Orthorhombic HfTa2C2 from first principles

The starting structure is a calculated one from the Alexandria database (agm005960302).

Structure relaxed by r2SCAN in our DFT code. Relaxed separately: PBEsol (our DFT code) and the machine-learned potential PET-OMAD-S.

Computing times, on virtual CPUs of a shared AMD EPYC server
Method | k-points | One run
r2SCAN (our DFT code) | 12×12×12 | 77 s on 1 CPU
r2SCAN (VASP) | 12×12×12 | not given
PBEsol (our DFT code) | 12×12×12 | 62 s on 1 CPU
r2SCAN+D3(BJ)+SOC (our DFT code) | 12×12×12 | 74 s on 2 CPUs
HSE06 (our DFT code) | 11×11×11 | 33 s on 8 CPUs
PET-OMAD-S | n/a | under 1 s on 1 CPU
One run is the wall time to compute the 5-atom cell from scratch, at fixed geometry with those k-points, plus any analysis of its bands, orbitals and charges, which differs between methods.

The formation energy's elemental references include diamond-cubic C. The density of states is a broadened average over interpolated bands, and can be 20% or more from the value at the Fermi level itself.

data_HfTa2C2
_symmetry_space_group_name_H-M 'Immm'
_symmetry_Int_Tables_number 71
_cell_length_a 3.212
_cell_length_b 4.336
_cell_length_c 9.825
_cell_angle_alpha 90
_cell_angle_beta 90
_cell_angle_gamma 90
loop_
_atom_site_label
_atom_site_fract_x
_atom_site_fract_y
_atom_site_fract_z
C1 0.5 0 0.167
Hf1 0 0 0
Ta1 0 0 0.3166

Formation energy (eV/atom): r2SCAN gives −0.810, PBEsol gives −0.748, PET-OMAD-S gives −0.767
Volume per atom (Å³): r2SCAN gives 13.68, PBEsol gives 13.45, PET-OMAD-S gives 13.42
Bulk modulus (GPa): PBEsol gives 231, PET-OMAD-S gives 218
Density of states at E_F (states/eV per atom): r2SCAN gives 0.29, PBEsol gives 0.30
Shear modulus (GPa): PBEsol gives 145, PET-OMAD-S gives 142
Debye temperature from elasticity (K): PBEsol gives 448, PET-OMAD-S gives 443
Highest phonon at Γ (cm⁻¹): PBEsol gives 661, PET-OMAD-S gives 674

It has no band gap in r2SCAN, and the states at the Fermi level are mainly Ta d. It has none in HSE06 either.

At 0 K, PBEsol finds no imaginary vibration at the zone centre.